Relaxed structures from a DFT study of B on Zn's site in ZnTe (F-43m)

They can include metastable forms and reference structures, such as a clean host or a free molecule. Learned potentials proposed many of the starting structures, and made any amorphous part.

A periodic cell (BTe64Zn63, net moment 1 μB), relaxed in r2SCAN+rVV10:
128
Lattice="-12.1628 0 12.1628 0 12.1628 12.1628 -12.1628 12.1628 0" pbc="T T T"
Zn -3.002 2.997 0.02
B -12.16 12.165 0.003
Zn -6.084 3.046 3.043
Zn -0.018 2.996 3.002
Zn -9.129 6.091 3.035
Zn -3.043 6.085 3.043
Zn -6.084 9.124 3.038
Zn -9.177 12.146 2.985
Te -4.562 4.563 4.562
Te -7.604 7.603 4.559
Te -10.654 10.641 4.559
Te -13.692 13.674 4.56
Zn -9.12 3.045 6.079
Zn -3.043 3.044 6.083
Zn -6.082 6.091 6.081
Zn -9.126 9.124 6.078
Zn -12.172 12.165 6.085
Zn -9.125 15.197 6.072
Te -7.601 4.563 7.601
Te -10.648 7.596 7.598
Te -4.558 7.604 7.604
Te -13.688 10.635 7.602
Te -7.603 10.642 7.601
Te -16.728 13.678 7.598
Te -10.644 13.681 7.601
Te -13.681 16.723 7.604
Zn -6.079 3.045 9.12
Zn -9.12 6.085 9.119
Zn -3.035 6.091 9.127
Zn -12.164 9.121 9.12
Zn -6.081 9.123 9.124
Zn -15.206 12.163 9.119
Zn -9.124 12.164 9.122
Zn -12.163 15.204 9.124
Zn -6.076 15.198 9.124
Zn -9.121 18.241 9.119
Zn -12.144 2.996 9.163
Zn -2.989 12.144 9.175
Te -10.643 4.562 10.644
Te -13.687 7.598 10.639
Te -7.598 7.596 10.648
Te -16.723 10.635 10.638
Te -10.642 10.637 10.642
Te -19.764 13.675 10.635
Te -13.683 13.677 10.643
Te -7.602 13.682 10.643
Te -16.72 16.724 10.645
Te -10.643 16.724 10.644
Te -13.68 19.778 10.646
Te -4.563 10.64 10.653
Zn -9.161 2.996 12.145
Zn -12.163 6.092 12.163
Zn -15.205 9.121 12.162
Zn -9.121 9.122 12.164
Zn -18.239 12.166 12.155
Zn -12.164 12.16 12.162
Zn -6.087 12.167 12.17
Zn -15.201 15.204 12.163
Zn -9.125 15.204 12.162
Zn -18.244 18.236 12.177
Zn -12.164 18.253 12.162
Zn -15.172 21.325 12.18
Te -22.946 13.565 13.541
Te -13.596 22.931 13.588
Te -13.681 4.562 13.683
Te -16.728 7.596 13.678
Te -10.639 7.598 13.687
Te -19.766 10.641 13.672
Te -13.684 10.637 13.684
Te -7.602 10.636 13.688
Te -16.724 13.681 13.683
Te -10.643 13.678 13.683
Te -4.563 13.677 13.691
Te -19.79 16.689 13.673
Te -13.683 16.724 13.683
Te -7.605 16.724 13.682
Te -16.708 19.774 13.682
Te -10.647 19.778 13.679
Zn -12.162 9.121 15.205
Zn -15.203 12.164 15.203
Zn -9.12 12.164 15.206
Zn -18.253 15.197 15.201
Zn -12.164 15.204 15.201
Zn -21.289 18.228 15.199
Zn -15.207 18.241 15.205
Zn -18.247 21.275 15.205
Zn -12.182 21.327 15.165
Zn -15.191 24.306 15.187
Te -13.678 7.596 16.729
Te -16.725 10.643 16.725
Te -10.638 10.636 16.724
Te -19.796 13.661 16.693
Te -13.682 13.681 16.724
Te -7.597 13.678 16.729
Te -22.815 16.689 16.698
Te -16.725 16.709 16.724
Te -10.645 16.724 16.722
Te -19.768 19.747 16.721
Te -13.683 19.775 16.706
Te -16.717 22.791 16.716
Zn -15.202 9.124 18.245
Zn -18.245 12.172 18.245
Zn -12.156 12.167 18.241
Zn -24.312 18.236 18.245
Zn -18.245 18.232 18.243
Zn -12.177 18.238 18.244
Zn -21.283 21.276 18.242
Zn -15.207 21.276 18.245
Zn -18.244 24.305 18.244
Zn -15.203 15.198 18.25
Te -13.673 10.641 19.764
Te -16.693 13.665 19.796
Te -10.634 13.676 19.765
Te -19.765 16.709 19.764
Te -13.673 16.688 19.792
Te -16.721 19.746 19.767
Te -22.806 19.774 19.781
Te -19.772 22.791 19.773
Zn -15.201 18.229 21.288
Zn -24.308 21.325 21.319
Zn -18.243 21.276 21.282
Zn -21.3 24.306 21.299
Te -16.698 16.689 22.816
Te -19.782 19.775 22.806
Te -13.541 13.557 22.95
Te -22.899 22.931 22.894
Zn -18.245 18.238 24.312
Zn -21.323 21.327 24.307

A periodic cell (BTe27Zn26, charge +1), relaxed in HSE06:
54
Lattice="9.1221 0 -9.1221 0 9.1221 -9.1221 9.1221 9.1221 0" pbc="T T T"
Te 10.459 10.458 -16.907
Te 16.88 16.88 -16.9
Te 13.674 13.674 -16.744
Zn 15.191 12.165 -15.211
Te 10.634 7.595 -13.686
Te 7.603 10.628 -13.681
Te 13.674 10.626 -13.69
Te 10.623 13.675 -13.69
Te 16.721 13.673 -13.693
Te 13.672 16.725 -13.693
Zn 9.117 9.114 -12.153
Zn 12.156 12.165 -12.171
Zn 15.191 15.202 -12.173
Te 7.59 7.587 -10.652
Te 13.667 7.594 -10.651
Te 10.636 10.634 -10.655
Te 10.63 4.556 -10.646
Te 4.562 10.628 -10.641
Te 7.596 13.663 -10.648
Te 13.674 13.673 -10.641
Te 16.888 10.458 -10.477
Te 10.467 16.879 -10.484
Zn 6.098 3.013 -9.095
Zn 3.009 6.102 -9.097
Zn 9.114 6.092 -9.129
Zn 6.089 9.113 -9.125
Zn 12.135 9.111 -9.135
Zn 9.111 12.14 -9.132
B 9.113 18.218 -9.131
Te 7.598 4.556 -7.611
Te 4.557 7.595 -7.607
Te 10.635 7.585 -7.607
Te 7.587 10.634 -7.607
Te 13.662 10.624 -7.621
Te 10.626 13.662 -7.616
Zn 6.095 0.039 -6.11
Zn 9.086 3.012 -6.112
Zn 0.021 6.103 -6.113
Zn 6.067 6.071 -6.081
Zn 12.158 6.077 -6.086
Zn 3.007 9.098 -6.113
Zn 9.107 9.111 -6.108
Zn 12.155 12.16 -6.088
Te 4.55 4.544 -4.571
Te 7.592 7.594 -4.575
Te 10.622 10.624 -4.582
Zn 6.07 3.041 -3.052
Zn 3.039 6.071 -3.054
Zn 3.011 0.039 -3.027
Zn 0.024 3.014 -3.025
Zn 9.086 6.105 -3.022
Zn 6.101 9.099 -3.02
Zn 3.007 3.012 -0.038
Zn 6.1 6.105 -0.038

A periodic cell (BTe27Zn26, charge -1), relaxed in HSE06:
54
Lattice="9.1221 0 -9.1221 0 9.1221 -9.1221 9.1221 9.1221 0" pbc="T T T"
Zn 15.011 15.014 -17.991
Te 13.335 13.353 -16.88
Te 16.647 16.654 -16.863
Te 10.025 10.041 -16.508
Zn 15.047 12.228 -15.27
Zn 12.203 15.062 -15.27
Zn 12.152 9.16 -15.199
Zn 9.154 12.179 -15.198
Zn 18.135 15.295 -15.237
Zn 15.294 18.149 -15.242
Te 13.694 16.64 -13.764
Te 10.646 7.568 -13.667
Te 7.602 10.642 -13.671
Te 16.639 13.685 -13.75
Te 13.719 10.615 -13.602
Te 10.626 13.723 -13.593
Zn 12.272 18.213 -12.256
Zn 9.062 3.148 -12.211
Zn 6.076 6.084 -12.156
Zn 9.155 9.14 -12.166
Zn 6.173 12.231 -12.166
Zn 12.223 6.152 -12.147
Zn 12.184 12.18 -12.126
Zn 15.319 9.129 -12.026
Zn 9.125 15.329 -12.025
Te 10.616 4.657 -10.699
Te 4.665 10.63 -10.737
Te 7.613 7.611 -10.649
Te 13.75 7.579 -10.567
Te 10.657 10.645 -10.611
Te 7.591 13.748 -10.57
Te 13.707 13.692 -10.575
Te 17.022 10.599 -10.498
Te 10.65 17.019 -10.537
Zn 6.195 3.036 -9.066
Zn 3.039 6.191 -9.079
Zn 9.155 6.155 -9.099
Zn 12.215 9.144 -9.107
Zn 6.139 9.174 -9.119
Zn 9.148 12.214 -9.113
Te 7.654 4.62 -7.565
Te 10.69 7.625 -7.563
Te 4.611 7.67 -7.578
Te 13.744 10.649 -7.576
Te 7.614 10.699 -7.576
Te 10.649 13.748 -7.584
Zn 3.092 3.106 -6.106
Zn 9.185 9.209 -6.074
Zn 6.123 6.151 -6.043
Te 4.609 4.605 -4.551
Te 7.665 7.666 -4.536
Te 10.701 10.717 -4.543
Zn 2.293 2.285 -0.867
B 0.881 0.845 -0.519

A periodic cell (BTe27Zn26, charge -2, net moment 1 μB), relaxed in HSE06:
54
Lattice="9.1221 0 -9.1221 0 9.1221 -9.1221 9.1221 9.1221 0" pbc="T T T"
Zn 15.137 15.157 -17.948
Te 13.455 13.468 -16.901
Te 16.814 16.823 -16.881
Te 10.385 10.415 -16.548
Zn 6.218 9.068 -15.256
Zn 15.087 12.289 -15.259
Zn 12.257 15.094 -15.269
Zn 9.034 6.217 -15.235
Zn 12.139 9.242 -15.107
Zn 9.218 12.158 -15.092
Te 13.764 16.659 -13.767
Te 16.694 13.713 -13.722
Te 10.65 7.586 -13.626
Te 7.59 10.654 -13.619
Te 13.745 10.677 -13.593
Te 10.681 13.738 -13.593
Zn 3.189 9.073 -12.255
Zn 9.075 3.128 -12.154
Zn 6.103 6.087 -12.129
Zn 12.166 6.091 -12.086
Zn 9.135 9.136 -12.129
Zn 15.248 9.133 -12.076
Zn 6.088 12.193 -12.101
Zn 12.204 12.203 -12.089
Te 10.611 16.85 -10.705
Te 10.642 4.557 -10.581
Te 7.617 7.602 -10.586
Te 13.726 7.567 -10.567
Te 16.874 10.544 -10.576
Te 4.573 10.618 -10.641
Te 10.656 10.658 -10.592
Te 7.564 13.734 -10.57
Te 13.718 13.715 -10.535
Zn 9.149 6.087 -9.061
Zn 3.024 6.208 -9.073
Zn 12.206 9.132 -9.093
Zn 6.092 9.161 -9.082
Zn 9.126 12.22 -9.095
Zn 6.177 3.034 -9.046
Te 10.681 7.607 -7.55
Te 7.601 10.692 -7.557
Te 13.724 10.653 -7.564
Te 10.643 13.752 -7.574
Te 7.653 4.569 -7.502
Te 4.561 7.673 -7.522
Zn 3.038 3.063 -6.092
Zn 6.079 6.108 -6.05
Zn 9.164 9.183 -6.052
Te 4.558 4.574 -4.53
Te 7.614 7.636 -4.549
Te 10.681 10.674 -4.514
Zn 9.096 6.118 -2.992
B 9.925 9.878 -1.619
Zn 2.096 2.066 -0.665

A periodic cell (BTe27Zn26, charge -3), relaxed in HSE06:
54
Lattice="9.1221 0 -9.1221 0 9.1221 -9.1221 9.1221 9.1221 0" pbc="T T T"
Zn 15.135 15.164 -17.97
Te 13.457 13.472 -16.91
Te 16.811 16.833 -16.902
Te 10.385 10.407 -16.592
Zn 9.061 6.236 -15.273
Zn 6.212 9.112 -15.305
Zn 15.081 12.288 -15.257
Zn 12.25 15.095 -15.273
Zn 9.218 12.167 -15.15
Zn 12.145 9.253 -15.139
Te 16.675 13.768 -13.752
Te 13.789 16.668 -13.802
Te 10.655 7.603 -13.631
Te 7.602 10.669 -13.641
Te 13.735 10.681 -13.599
Te 10.677 13.722 -13.617
Zn 3.284 9.003 -12.183
Zn 8.968 3.238 -12.098
Zn 6.094 6.114 -12.121
Zn 12.164 6.09 -12.083
Zn 9.143 9.16 -12.13
Zn 15.262 9.172 -12.059
Zn 6.096 12.199 -12.1
Zn 12.221 12.231 -12.088
Zn 9.145 15.244 -12.093
Te 10.62 16.844 -10.679
Te 10.652 4.568 -10.553
Te 7.632 7.619 -10.578
Te 13.717 7.589 -10.569
Te 16.92 10.514 -10.576
Te 4.61 10.629 -10.604
Te 10.665 10.679 -10.585
Te 7.583 13.729 -10.564
Te 13.726 13.732 -10.533
Zn 6.19 2.982 -9.138
Zn 3.02 6.209 -9.102
Zn 12.221 9.157 -9.071
Zn 9.149 12.247 -9.058
Zn 9.153 6.093 -9.034
Zn 6.117 9.171 -9.04
Te 13.707 10.714 -7.563
Te 7.618 4.568 -7.52
Te 10.68 7.634 -7.529
Te 4.576 7.66 -7.512
Te 7.636 10.699 -7.513
Te 10.689 13.743 -7.541
Zn 6.068 6.081 -6.02
Zn 9.156 9.159 -5.979
Zn 12.046 12.051 -5.984
Te 4.529 4.544 -4.521
Te 7.596 7.604 -4.51
Te 10.573 10.564 -4.289
B 9.945 9.859 -1.995
Zn 2.002 1.953 -0.766

A periodic cell (BTe27Zn26, net moment 1 μB), relaxed in HSE06:
54
Lattice="9.1221 0 -9.1221 0 9.1221 -9.1221 9.1221 9.1221 0" pbc="T T T"
Zn 15.226 15.241 -18.218
Te 10.462 10.486 -16.91
Te 13.658 13.649 -16.752
Te 16.796 16.86 -16.807
Zn 15.184 12.161 -15.205
Zn 12.155 15.179 -15.214
Zn 18.202 15.236 -15.238
Zn 15.195 18.214 -15.212
Te 10.619 7.592 -13.695
Te 7.58 10.629 -13.69
Te 13.669 10.597 -13.7
Te 10.617 13.65 -13.708
Te 16.725 13.653 -13.682
Te 13.675 16.688 -13.693
Zn 12.157 6.09 -12.172
Zn 9.111 9.129 -12.166
Zn 12.164 12.159 -12.183
Zn 15.198 15.184 -12.17
Zn 12.158 18.211 -12.169
Zn 9.152 15.242 -12.138
Te 10.631 4.555 -10.652
Te 7.588 7.59 -10.655
Te 4.555 10.631 -10.665
Te 10.634 10.641 -10.651
Te 13.678 7.594 -10.638
Te 7.602 13.702 -10.642
Te 13.687 13.653 -10.642
Te 10.565 16.858 -10.565
Te 16.873 10.506 -10.486
Zn 12.132 15.234 -9.164
Zn 9.116 6.092 -9.13
Zn 6.078 9.13 -9.134
Zn 12.152 9.13 -9.124
Zn 15.227 12.122 -9.115
Zn 9.115 12.171 -9.128
B 9.103 18.204 -9.137
Te 7.594 4.558 -7.614
Te 4.552 7.592 -7.625
Te 10.638 7.591 -7.605
Te 7.593 10.639 -7.61
Te 13.671 10.631 -7.597
Te 10.626 13.701 -7.619
Zn 9.093 2.992 -6.129
Zn 6.072 6.089 -6.084
Zn 2.98 9.105 -6.144
Zn 9.12 9.131 -6.089
Zn 12.145 12.18 -6.096
Te 4.551 4.557 -4.567
Te 7.606 7.594 -4.564
Te 10.648 10.631 -4.567
Zn 6.084 3.058 -3.039
Zn 6.12 9.117 -3
Zn 9.126 12.12 -3.014
Zn 2.995 2.993 -0.033

A periodic cell (BTe27Zn26, charge +1), relaxed in DD-RSH-CAM:
54
Lattice="9.1221 0 -9.1221 0 9.1221 -9.1221 9.1221 9.1221 0" pbc="T T T"
Te 10.45 10.45 -16.915
Te 16.889 16.891 -16.908
Te 13.674 13.675 -16.748
Zn 15.19 12.166 -15.21
Te 10.634 7.596 -13.689
Te 7.605 10.628 -13.683
Te 13.674 10.623 -13.69
Te 10.62 13.675 -13.69
Te 16.725 13.674 -13.693
Te 13.672 16.729 -13.693
Zn 9.118 9.113 -12.153
Zn 12.157 12.166 -12.173
Zn 15.19 15.2 -12.174
Te 7.589 7.586 -10.654
Te 13.671 7.596 -10.651
Te 10.637 10.637 -10.657
Te 10.629 4.554 -10.645
Te 4.56 10.627 -10.64
Te 7.597 13.666 -10.647
Te 13.674 13.674 -10.638
Te 16.898 10.451 -10.467
Te 10.459 16.89 -10.475
Zn 6.103 3.008 -9.103
Zn 3.004 6.106 -9.104
Zn 9.114 6.091 -9.129
Zn 6.089 9.112 -9.125
Zn 12.135 9.11 -9.136
Zn 9.111 12.139 -9.132
B 9.113 18.219 -9.131
Te 7.6 4.553 -7.612
Te 4.554 7.596 -7.608
Te 10.637 7.584 -7.605
Te 7.585 10.636 -7.606
Te 13.664 10.623 -7.623
Te 10.625 13.665 -7.617
Zn 6.099 0.031 -6.114
Zn 9.093 3.007 -6.117
Zn 0.014 6.107 -6.118
Zn 6.068 6.071 -6.082
Zn 12.16 6.074 -6.084
Zn 3.002 9.104 -6.118
Zn 9.106 9.11 -6.108
Zn 12.154 12.158 -6.089
Te 4.55 4.544 -4.571
Te 7.592 7.595 -4.571
Te 10.62 10.624 -4.579
Zn 6.07 3.039 -3.051
Zn 3.038 6.071 -3.053
Zn 3.006 0.031 -3.022
Zn 0.016 3.009 -3.021
Zn 9.092 6.109 -3.017
Zn 6.106 9.106 -3.015
Zn 3.002 3.006 -0.031
Zn 6.104 6.109 -0.031

A periodic cell (BTe27Zn26, charge -1), relaxed in DD-RSH-CAM:
54
Lattice="9.1221 0 -9.1221 0 9.1221 -9.1221 9.1221 9.1221 0" pbc="T T T"
Zn 14.991 14.99 -17.983
Te 13.287 13.307 -16.916
Te 16.646 16.655 -16.899
Te 10.011 10.031 -16.522
Zn 15.027 12.229 -15.285
Zn 12.204 15.043 -15.284
Zn 15.309 18.147 -15.251
Zn 12.151 9.174 -15.205
Zn 9.171 12.182 -15.205
Zn 18.131 15.308 -15.248
Te 16.63 13.688 -13.765
Te 13.698 16.631 -13.78
Te 10.65 7.571 -13.672
Te 7.609 10.647 -13.675
Te 13.725 10.611 -13.596
Te 10.623 13.731 -13.584
Zn 6.074 6.081 -12.155
Zn 9.157 9.14 -12.17
Zn 6.178 12.236 -12.167
Zn 18.173 12.271 -12.202
Zn 12.276 18.204 -12.25
Zn 12.227 6.154 -12.146
Zn 12.186 12.181 -12.126
Zn 15.328 9.131 -12.017
Zn 9.128 15.337 -12.016
Te 10.612 4.667 -10.695
Te 7.613 7.612 -10.651
Te 4.675 10.63 -10.734
Te 13.758 7.576 -10.564
Te 10.657 10.645 -10.61
Te 13.707 13.691 -10.567
Te 7.589 13.756 -10.566
Te 17.028 10.584 -10.481
Te 10.64 17.025 -10.523
Zn 6.199 3.026 -9.07
Zn 3.033 6.193 -9.082
Zn 9.155 6.162 -9.092
Zn 12.218 9.143 -9.108
Zn 6.145 9.175 -9.114
Zn 9.148 12.215 -9.114
Te 7.654 4.621 -7.566
Te 10.694 7.631 -7.555
Te 4.61 7.674 -7.58
Te 7.617 10.705 -7.569
Te 13.744 10.65 -7.571
Te 10.649 13.75 -7.579
Zn 3.089 3.103 -6.102
Zn 9.191 9.216 -6.064
Zn 6.122 6.152 -6.044
Te 4.608 4.605 -4.551
Te 7.667 7.668 -4.538
Te 10.704 10.723 -4.521
Zn 2.309 2.301 -0.84
B 0.884 0.847 -0.524

A periodic cell (BTe27Zn26, charge -2, net moment 1 μB), relaxed in DD-RSH-CAM:
54
Lattice="9.1221 0 -9.1221 0 9.1221 -9.1221 9.1221 9.1221 0" pbc="T T T"
Zn 15.124 15.141 -17.944
Te 13.424 13.437 -16.922
Te 16.811 16.819 -16.91
Te 10.37 10.399 -16.562
Zn 6.233 9.071 -15.267
Zn 15.076 12.287 -15.27
Zn 12.256 15.083 -15.281
Zn 9.033 6.23 -15.245
Zn 12.137 9.247 -15.103
Zn 9.224 12.156 -15.089
Te 13.774 16.652 -13.788
Te 16.688 13.719 -13.737
Te 10.655 7.58 -13.619
Te 7.582 10.663 -13.61
Te 13.747 10.683 -13.587
Te 10.687 13.741 -13.587
Zn 3.19 9.064 -12.255
Zn 9.065 3.125 -12.153
Zn 6.102 6.086 -12.13
Zn 12.172 6.085 -12.082
Zn 9.135 9.136 -12.132
Zn 15.254 9.134 -12.071
Zn 6.082 12.201 -12.096
Zn 12.207 12.205 -12.082
Te 10.602 16.86 -10.686
Te 10.637 4.562 -10.58
Te 7.619 7.602 -10.587
Te 13.732 7.569 -10.57
Te 16.884 10.533 -10.552
Te 4.579 10.613 -10.637
Te 10.655 10.657 -10.594
Te 7.566 13.74 -10.571
Te 13.723 13.718 -10.527
Zn 9.151 6.093 -9.055
Zn 3.018 6.213 -9.072
Zn 12.205 9.129 -9.097
Zn 6.101 9.161 -9.077
Zn 9.126 12.219 -9.099
Zn 6.184 3.026 -9.044
Te 7.61 10.693 -7.551
Te 13.719 10.651 -7.561
Te 10.638 13.751 -7.573
Te 7.658 4.57 -7.498
Te 10.681 7.617 -7.543
Te 4.559 7.682 -7.523
Zn 3.034 3.063 -6.093
Zn 6.076 6.109 -6.054
Zn 9.167 9.187 -6.042
Te 7.612 7.636 -4.551
Te 4.558 4.574 -4.534
Te 10.685 10.678 -4.505
Zn 9.096 6.123 -2.988
B 9.93 9.884 -1.629
Zn 2.11 2.079 -0.658

A periodic cell (BTe27Zn26, charge -3), relaxed in DD-RSH-CAM:
54
Lattice="9.1221 0 -9.1221 0 9.1221 -9.1221 9.1221 9.1221 0" pbc="T T T"
Zn 15.124 15.149 -17.967
Te 13.428 13.444 -16.93
Te 16.808 16.828 -16.927
Te 10.377 10.398 -16.603
Zn 9.061 6.246 -15.281
Zn 6.226 9.116 -15.316
Zn 15.072 12.287 -15.269
Zn 12.251 15.086 -15.284
Zn 12.143 9.257 -15.136
Zn 9.221 12.165 -15.149
Te 16.671 13.772 -13.765
Te 13.796 16.667 -13.821
Te 10.661 7.596 -13.624
Te 7.594 10.676 -13.63
Te 13.737 10.687 -13.595
Te 10.683 13.723 -13.615
Zn 3.283 8.997 -12.178
Zn 8.969 3.234 -12.097
Zn 6.094 6.115 -12.125
Zn 12.169 6.083 -12.078
Zn 9.143 9.158 -12.134
Zn 15.265 9.175 -12.053
Zn 6.091 12.208 -12.096
Zn 12.221 12.23 -12.082
Zn 9.148 15.246 -12.089
Te 10.608 16.855 -10.658
Te 7.633 7.62 -10.58
Te 13.721 7.59 -10.571
Te 16.93 10.506 -10.558
Te 4.616 10.631 -10.597
Te 10.662 10.677 -10.587
Te 7.588 13.734 -10.564
Te 10.655 4.571 -10.542
Te 13.731 13.735 -10.53
Zn 6.194 2.977 -9.135
Zn 3.018 6.213 -9.101
Zn 12.221 9.156 -9.074
Zn 9.151 12.246 -9.06
Zn 9.155 6.1 -9.028
Zn 6.126 9.172 -9.035
Te 13.699 10.716 -7.558
Te 7.621 4.57 -7.52
Te 10.682 7.643 -7.524
Te 4.576 7.666 -7.512
Te 7.646 10.701 -7.508
Te 10.69 13.741 -7.537
Zn 6.066 6.081 -6.02
Zn 9.157 9.159 -5.976
Zn 12.038 12.047 -5.979
Te 4.524 4.541 -4.529
Te 7.594 7.605 -4.508
Te 10.574 10.562 -4.288
B 9.943 9.86 -2.005
Zn 2.013 1.96 -0.766

A periodic cell (BTe27Zn26, net moment 1 μB), relaxed in DD-RSH-CAM:
54
Lattice="9.1221 0 -9.1221 0 9.1221 -9.1221 9.1221 9.1221 0" pbc="T T T"
Zn 15.228 15.243 -18.213
Te 10.455 10.479 -16.918
Te 13.658 13.648 -16.757
Te 16.808 16.869 -16.818
Zn 15.181 12.16 -15.203
Zn 12.154 15.175 -15.215
Zn 18.197 15.239 -15.241
Zn 15.199 18.212 -15.215
Te 10.62 7.593 -13.698
Te 7.581 10.631 -13.691
Te 13.669 10.591 -13.7
Te 10.613 13.648 -13.709
Te 16.73 13.651 -13.682
Te 13.674 16.688 -13.694
Zn 12.157 6.09 -12.171
Zn 9.112 9.128 -12.167
Zn 12.166 12.158 -12.185
Zn 15.198 15.181 -12.17
Zn 12.154 18.209 -12.165
Zn 9.157 15.244 -12.135
Te 10.631 4.554 -10.652
Te 7.588 7.591 -10.655
Te 4.553 10.632 -10.664
Te 10.635 10.643 -10.651
Te 13.68 7.595 -10.638
Te 7.603 13.707 -10.642
Te 13.687 13.652 -10.638
Te 10.554 16.868 -10.553
Te 16.882 10.497 -10.478
Zn 12.129 15.237 -9.169
Zn 9.116 6.09 -9.13
Zn 6.077 9.129 -9.133
Zn 12.153 9.129 -9.125
Zn 15.233 12.117 -9.12
Zn 9.114 12.172 -9.129
B 9.104 18.204 -9.136
Te 7.594 4.557 -7.613
Te 4.55 7.593 -7.625
Te 10.639 7.592 -7.604
Te 7.592 10.641 -7.609
Te 13.674 10.633 -7.597
Te 10.626 13.706 -7.619
Zn 9.098 2.986 -6.135
Zn 6.072 6.089 -6.085
Zn 2.975 9.111 -6.15
Zn 9.12 9.13 -6.088
Zn 12.144 12.179 -6.097
Te 4.551 4.558 -4.567
Te 7.606 7.595 -4.561
Te 10.648 10.632 -4.565
Zn 6.085 3.059 -3.038
Zn 6.125 9.122 -2.996
Zn 9.121 12.114 -3.008
Zn 2.989 2.987 -0.028
